La2PtZn (P4/mmm)

This crystal was derived from La2PdZn (P4/mmm; itself made from CuZn by substitution) by replacing Pd by Pt.

How was it computed?
PBE: plane-wave DFT (VASP), gave the structure
PET-OMat-S: machine-learned potential, relaxed for itself
SCAN: meta-GGA DFT (VASP), at the PBE geometry

Computing times, on virtual CPUs of a shared server
Method | k-points | One run
PBE (VASP) | 10×10×5 | 3.1 min on 1 CPU
SCAN (VASP) | 10×10×5 | 17 min on 2 CPUs
PET-OMat-S | n/a | under 1 s on 1 CPU
One run is the wall time to compute the 4-atom cell from scratch, at fixed geometry with those k-points, plus any analysis of its bands, orbitals and charges, which differs between methods.

A machine-learned potential finds that this structure, once disturbed, distorts and gains at least 12 meV per atom. The density of states is a broadened average over interpolated bands, and can be 20% or more from the value at the Fermi level itself. The Fermi velocity is from interpolated bands, which at times puts it 10 to 20% too low.

What does the calculation predict?
Property | Method and value
Formation energy (eV/atom) | PBE gives −0.688, PET-OMat-S gives −0.697
Volume per atom (Å³) | PBE gives 25.66, PET-OMat-S gives 25.93
Bulk modulus (GPa) | PET-OMat-S gives 58
Density of states at E_F (states/eV per atom) | PBE gives 0.93, SCAN gives 0.74
Mean Fermi velocity (10⁵ m/s) | PBE gives 3.8, SCAN gives 4.6

It has no band gap in PBE.

What is known of its stability?
At 0 K, PET-OMat-S finds a vibration that is very soft or unstable.

Where are the atoms?
data_La2PtZn
_symmetry_space_group_name_H-M 'P4/mmm'
_symmetry_Int_Tables_number 123
_cell_length_a 3.745
_cell_length_b 3.745
_cell_length_c 7.319
_cell_angle_alpha 90
_cell_angle_beta 90
_cell_angle_gamma 90
loop_
_atom_site_label
_atom_site_fract_x
_atom_site_fract_y
_atom_site_fract_z
Zn1 0.5 0.5 0.5
Pt1 0.5 0.5 0
La1 0 0 0.2373